Relaxed structures: Ag

In pure Ag, a fraction x of the Ag atoms was replaced by Pd. Every composition used one cell of 4 atoms, and the atoms and the lattice relaxed.

AgPd (P4/mmm), relaxed in PBE (VASP):
{"group": "P4/mmm", "cell": {"a": 2.838, "c": 4.085}, "sites": [["Ag", "1d", 0.5, 0.5, 0.5], ["Pd", "1a", 0, 0, 0]]}

AgPd3 (Pm-3m), relaxed in PBE (VASP):
{"group": "Pm-3m", "cell": {"a": 3.987}, "sites": [["Ag", "1b", 0.5, 0.5, 0.5], ["Pd", "3d", 0, 0, 0.5]]}
